Relaxed structures: Hf3Ti2C2N3

One point defect at a time was put into Hf3Ti2C2N3: Hf vacancy (next to 6 N); Ti-on-Hf antisite (next to 6 C). The perfect cell has 40 atoms. Its lattice was held, and the atoms relaxed.

Hf3Ti2C2N3 (R-3m), relaxed in r2SCAN:
{"group": "R-3m", "cell": {"a": 3.162, "c": 38.563}, "sites": [["C", "6c", 0, 0, 0.2027], ["Hf", "3b", 0, 0, 0.5], ["Hf", "6c", 0, 0, 0.299], ["N", "3a", 0, 0, 0], ["N", "6c", 0, 0, 0.4003], ["Ti", "6c", 0, 0, 0.1014]]}

Hf3Ti2C2N3 (R-3m), relaxed in PBEsol:
{"group": "R-3m", "cell": {"a": 3.141, "c": 38.29}, "sites": [["C", "6c", 0, 0, 0.2026], ["Hf", "3b", 0, 0, 0.5], ["Hf", "6c", 0, 0, 0.2989], ["N", "3a", 0, 0, 0], ["N", "6c", 0, 0, 0.4009], ["Ti", "6c", 0, 0, 0.101]]}

Hf3Ti2C2N3 (R-3m), relaxed in r2SCAN+rVV10:
{"group": "R-3m", "cell": {"a": 3.154, "c": 38.479}, "sites": [["C", "6c", 0, 0, 0.2027], ["Hf", "3b", 0, 0, 0.5], ["Hf", "6c", 0, 0, 0.299], ["N", "3a", 0, 0, 0], ["N", "6c", 0, 0, 0.4004], ["Ti", "6c", 0, 0, 0.1013]]}

A neutral Hf vacancy (next to 6 N) in Hf3Ti2C2N3 (R-3m), 40-atom cell, relaxed in r2SCAN:
{"group": "R3m", "cell": {"a": 6.323, "c": 38.563}, "sites": [["C", "3a", 0, 0, 0.2027], ["C", "3a", 0, 0, 0.7968], ["C", "9b", 0.0007, 0.5003, 0.2025], ["C", "9b", 0.1672, 0.3345, 0.1306], ["Hf", "3a", 0, 0, 0.2973], ["Hf", "3a", 0, 0, 0.4993], ["Hf", "9b", 0.0004, 0.5002, 0.4999], ["Hf", "9b", 0.0024, 0.5012, 0.7021], ["Hf", "9b", 0.0056, 0.5028, 0.3005], ["N", "3a", 0, 0, 0.0007], ["N", "3a", 0, 0, 0.3999], ["N", "3a", 0, 0, 0.6002], ["N", "9b", 0.0047, 0.5024, 0.6001], ["N", "9b", 0.0152, 0.5076, 0.9982], ["N", "9b", 0.1739, 0.3478, 0.7346], ["Ti", "3a", 0, 0, 0.1018], ["Ti", "3a", 0, 0, 0.8993], ["Ti", "9b", 0.168, 0.336, 0.2321], ["Ti", "9b", 0.1709, 0.3417, 0.4329]]}

A neutral Hf vacancy (next to 6 N) in Hf3Ti2C2N3 (R-3m), 40-atom cell, relaxed in PBEsol:
{"group": "R3m", "cell": {"a": 6.281, "c": 38.29}, "sites": [["C", "3a", 0, 0, 0.2027], ["C", "3a", 0, 0, 0.7969], ["C", "9b", 0.0007, 0.5003, 0.2025], ["C", "9b", 0.1672, 0.3343, 0.1307], ["Hf", "3a", 0, 0, 0.2973], ["Hf", "3a", 0, 0, 0.4995], ["Hf", "9b", 0.0004, 0.5002, 0.4999], ["Hf", "9b", 0.002, 0.501, 0.7019], ["Hf", "9b", 0.0052, 0.5026, 0.3005], ["N", "3a", 0, 0, 0.0007], ["N", "3a", 0, 0, 0.4005], ["N", "3a", 0, 0, 0.5996], ["N", "9b", 0.0044, 0.5022, 0.5995], ["N", "9b", 0.0138, 0.5069, 0.9985], ["N", "9b", 0.1727, 0.3453, 0.7349], ["Ti", "3a", 0, 0, 0.1017], ["Ti", "3a", 0, 0, 0.8996], ["Ti", "9b", 0.1679, 0.3358, 0.2325], ["Ti", "9b", 0.1706, 0.3413, 0.4326]]}

A neutral Hf vacancy (next to 6 N) in Hf3Ti2C2N3 (R-3m), 40-atom cell, relaxed in r2SCAN+rVV10:
{"group": "R3m", "cell": {"a": 6.309, "c": 38.479}, "sites": [["C", "3a", 0, 0, 0.2027], ["C", "3a", 0, 0, 0.7968], ["C", "9b", 0.0007, 0.5003, 0.2025], ["C", "9b", 0.1672, 0.3344, 0.1306], ["Hf", "3a", 0, 0, 0.2973], ["Hf", "3a", 0, 0, 0.4994], ["Hf", "9b", 0.0004, 0.5002, 0.4999], ["Hf", "9b", 0.0023, 0.5011, 0.7021], ["Hf", "9b", 0.0056, 0.5028, 0.3006], ["N", "3a", 0, 0, 0.0007], ["N", "3a", 0, 0, 0.4], ["N", "3a", 0, 0, 0.6001], ["N", "9b", 0.0046, 0.5023, 0.6], ["N", "9b", 0.0148, 0.5074, 0.9983], ["N", "9b", 0.1735, 0.347, 0.7346], ["Ti", "3a", 0, 0, 0.1017], ["Ti", "3a", 0, 0, 0.8994], ["Ti", "9b", 0.168, 0.3359, 0.2323], ["Ti", "9b", 0.1709, 0.3418, 0.4328]]}

A neutral Ti-on-Hf antisite (next to 6 C) in Hf3Ti2C2N3 (R-3m), 40-atom cell, relaxed in r2SCAN:
{"group": "R-3m", "cell": {"a": 6.323, "c": 38.563}, "sites": [["C", "6c", 0, 0, 0.2975], ["C", "18h", 0.0052, 0.5026, 0.7019], ["Hf", "6c", 0, 0, 0.2013], ["Hf", "9e", 0, 0.5, 0], ["Hf", "18h", 0.0002, 0.5001, 0.7989], ["N", "3b", 0, 0, 0.5], ["N", "6c", 0, 0, 0.0993], ["N", "9d", 0, 0.5, 0.5], ["N", "18h", 0.001, 0.5005, 0.0994], ["Ti", "3a", 0, 0, 0], ["Ti", "6c", 0, 0, 0.3981], ["Ti", "18h", 0.0031, 0.5016, 0.602]]}

A neutral Ti-on-Hf antisite (next to 6 C) in Hf3Ti2C2N3 (R-3m), 40-atom cell, relaxed in PBEsol:
{"group": "R-3m", "cell": {"a": 6.281, "c": 38.29}, "sites": [["C", "6c", 0, 0, 0.2025], ["C", "18h", 0.0057, 0.5029, 0.2018], ["Hf", "6c", 0, 0, 0.2987], ["Hf", "9d", 0, 0.5, 0.5], ["Hf", "18h", 0.0001, 0.5001, 0.2988], ["N", "3a", 0, 0, 0], ["N", "6c", 0, 0, 0.4012], ["N", "9e", 0, 0.5, 0], ["N", "18h", 0.0009, 0.5005, 0.5988], ["Ti", "3b", 0, 0, 0.5], ["Ti", "6c", 0, 0, 0.1016], ["Ti", "18h", 0.0028, 0.5014, 0.1017]]}

A neutral Ti-on-Hf antisite (next to 6 C) in Hf3Ti2C2N3 (R-3m), 40-atom cell, relaxed in r2SCAN+rVV10:
{"group": "R-3m", "cell": {"a": 6.309, "c": 38.479}, "sites": [["C", "6c", 0, 0, 0.2025], ["C", "18h", 0.0052, 0.5026, 0.2019], ["Hf", "6c", 0, 0, 0.2987], ["Hf", "9d", 0, 0.5, 0.5], ["Hf", "18h", 0.0002, 0.5001, 0.2989], ["N", "3a", 0, 0, 0], ["N", "6c", 0, 0, 0.4008], ["N", "9e", 0, 0.5, 0], ["N", "18h", 0.0009, 0.5005, 0.5993], ["Ti", "3b", 0, 0, 0.5], ["Ti", "6c", 0, 0, 0.1018], ["Ti", "18h", 0.003, 0.5015, 0.1019]]}
